Relaxed structures: AuAlS2

One point defect at a time was put into AuAlS2: Al vacancy; S vacancy; Al-on-Au antisite. The perfect cell has 32 atoms. Its lattice was held, and the atoms relaxed.

A neutral Al vacancy in AuAlS2 (P2/c), 32-atom cell, spin-polarized, relaxed in r2SCAN:
{"group": "C2", "cell": {"a": 12.268, "b": 14.211, "c": 8.672, "beta": 127.23}, "sites": [["Al", "2b", 0, 0.1742, 0.5], ["Al", "2b", 0, 0.4336, 0.5], ["Al", "2b", 0, 0.6864, 0.5], ["Al", "4c", 0.2422, 0.0641, 0.4954], ["Al", "4c", 0.2481, 0.3178, 0.4995], ["Au", "4c", 0.1184, 0.1369, 0.999], ["Au", "4c", 0.1191, 0.3764, 0.0028], ["Au", "4c", 0.1257, 0.8769, 0.9912], ["Au", "4c", 0.1276, 0.6249, 0.997], ["S", "4c", 0.0004, 0.0642, 0.3002], ["S", "4c", 0.0037, 0.3141, 0.3139], ["S", "4c", 0.0074, 0.5637, 0.3162], ["S", "4c", 0.0107, 0.8055, 0.3079], ["S", "4c", 0.243, 0.1842, 0.6878], ["S", "4c", 0.2431, 0.6877, 0.6804], ["S", "4c", 0.2432, 0.9335, 0.681], ["S", "4c", 0.2455, 0.4367, 0.6927]]}

A neutral Al vacancy in AuAlS2 (P2/c), 32-atom cell, spin-polarized, relaxed in PBEsol (doubtful):
{"group": "C2", "cell": {"a": 12.167, "b": 14.122, "c": 8.614, "beta": 127.19}, "sites": [["Al", "2b", 0, 0.1749, 0.5], ["Al", "2b", 0, 0.4335, 0.5], ["Al", "2b", 0, 0.6867, 0.5], ["Al", "4c", 0.242, 0.0639, 0.4969], ["Al", "4c", 0.2495, 0.8192, 0.5006], ["Au", "4c", 0.1181, 0.3773, 0.0016], ["Au", "4c", 0.1184, 0.1373, 0.9979], ["Au", "4c", 0.1256, 0.8754, 0.9931], ["Au", "4c", 0.128, 0.6242, 0.9969], ["S", "4c", 0.0023, 0.0622, 0.7012], ["S", "4c", 0.0041, 0.3134, 0.3128], ["S", "4c", 0.0075, 0.5625, 0.3155], ["S", "4c", 0.0089, 0.8048, 0.3065], ["S", "4c", 0.2402, 0.9351, 0.6837], ["S", "4c", 0.2446, 0.6877, 0.6818], ["S", "4c", 0.2447, 0.1855, 0.6899], ["S", "4c", 0.2467, 0.4376, 0.6943]]}

A neutral S vacancy in AuAlS2 (P2/c), 32-atom cell, relaxed in r2SCAN:
31
Lattice="6.1833 0 6.0804 -0.7781 7.1055 6.0845 -0.7781 -7.1055 6.0845" pbc="T T T"
Au 1.389 0.951 3.337
Al 2.812 -0.853 4.553
S 3.979 0.836 5.744
S 1.314 -4.426 6.415
S 1.272 -0.881 6.37
S 1.304 2.639 6.402
Al 2.462 -2.697 7.647
Al 2.496 0.716 7.639
Al 2.433 4.344 7.587
S 3.585 -4.475 8.796
S 3.621 -0.986 8.793
S 3.585 2.608 8.791
Au 5.753 3.377 9.138
S 0.905 0.845 9.435
S 0.894 4.42 9.421
S 0.88 -2.739 9.45
Al 2.095 -0.86 10.583
Al 2.053 2.706 10.636
Al 2.105 -4.394 10.664
S 3.204 0.856 11.812
S 3.195 4.406 11.827
S 3.216 -2.693 11.855
Au 5.357 7.084 12.104
Au 5.347 -3.597 12.16
Au 5.35 0.043 12.152
Au 5.349 3.542 12.153
S 0.529 -0.881 12.48
Al 1.69 0.824 13.662
S 2.782 -0.886 14.884
Au 4.934 -0.013 15.194
Au 4.951 3.507 15.184

A neutral S vacancy in AuAlS2 (P2/c), 32-atom cell, relaxed in PBEsol:
31
Lattice="6.1472 0 6.034 -0.7701 7.0611 6.0344 -0.7701 -7.0611 6.0344" pbc="T T T"
Au 1.356 0.972 3.314
Al 2.779 -0.831 4.506
S 3.969 0.84 5.693
S 1.254 -0.886 6.322
S 1.297 -4.407 6.368
S 1.291 2.603 6.35
Al 2.424 4.31 7.526
Al 2.453 -2.68 7.585
Al 2.492 0.703 7.579
S 3.575 -4.457 8.723
S 3.633 -0.989 8.73
S 3.579 2.581 8.721
Au 5.729 3.339 9.07
S 0.882 4.397 9.344
S 0.87 -2.708 9.372
S 0.898 0.85 9.358
Al 2.096 -0.852 10.5
Al 2.098 -4.363 10.575
Al 2.047 2.693 10.554
S 3.195 0.863 11.728
S 3.192 4.393 11.732
S 3.216 -2.667 11.763
Au 5.316 -3.59 12.064
Au 5.324 0.073 12.095
Au 5.319 3.506 12.058
S 0.521 -0.89 12.369
Al 1.666 0.811 13.561
S 2.78 -0.891 14.762
Au 4.907 0.004 15.065
Au 4.929 3.472 15.06
Au 4.565 -0.02 17.998

A neutral Al-on-Au antisite in AuAlS2 (P2/c), 32-atom cell, relaxed in r2SCAN:
32
Lattice="6.1833 0 6.0804 -0.7781 7.1055 6.0845 -0.7781 -7.1055 6.0845" pbc="T T T"
S 1.691 0.877 3.261
Al 2.807 -0.751 4.544
S 3.902 0.992 5.729
Au -0.763 -3.628 6.047
Al -0.734 6.602 6.098
S 1.367 -4.483 6.393
S 1.296 -0.889 6.391
S 1.274 2.756 6.406
Al 2.422 0.846 7.544
Al 2.449 -2.733 7.607
Al 2.565 4.371 7.612
S 3.614 -0.876 8.725
Au 5.83 -0.081 8.672
S 3.639 -4.402 8.809
S 3.642 2.66 8.807
Au 5.785 -3.536 9.126
S 0.954 -2.662 9.448
S 0.965 4.444 9.439
S 0.983 0.87 9.5
Au -1.195 -0.031 9.585
Al 2.088 2.732 10.624
Al 2.063 -4.36 10.664
Al 2.25 -0.805 10.667
S 3.32 -2.689 11.839
S 3.174 4.486 11.837
S 3.321 0.953 11.852
Au 5.403 0.034 12.149
Au 5.352 3.747 12.196
S 0.823 -0.929 12.527
Al 1.827 0.844 13.73
S 2.903 -0.861 14.977
Au 5.007 -3.561 15.188

A neutral Al-on-Au antisite in AuAlS2 (P2/c), 32-atom cell, relaxed in PBEsol:
32
Lattice="6.1472 0 6.034 -0.7701 7.0611 6.0344 -0.7701 -7.0611 6.0344" pbc="T T T"
S 1.673 0.888 3.242
Al 2.802 -0.737 4.506
S 3.923 0.999 5.688
Au -0.752 -3.604 5.993
S 1.354 -4.465 6.342
S 1.293 -0.892 6.334
S 1.271 2.714 6.352
Al 2.439 -2.718 7.545
Al 2.418 0.839 7.488
Al 2.557 4.338 7.55
S 3.632 -4.378 8.742
S 3.607 -0.879 8.662
Au 5.801 -0.102 8.652
S 3.639 2.628 8.741
Au 5.753 -3.495 9.057
S 0.94 -2.621 9.37
S 0.968 0.873 9.417
S 0.962 4.43 9.362
Au -1.176 -0.045 9.46
Al 2.085 2.719 10.54
Al 2.057 -4.319 10.571
Al 2.229 -0.795 10.587
S 3.317 -2.656 11.748
S 3.185 4.473 11.745
S 3.311 0.959 11.762
Au 5.376 0.029 12.045
Au 5.33 3.695 12.111
Al 5.338 6.569 12.073
S 0.789 -0.938 12.423
Al 1.809 0.829 13.612
S 2.902 -0.869 14.846
Au 4.983 -3.532 15.07
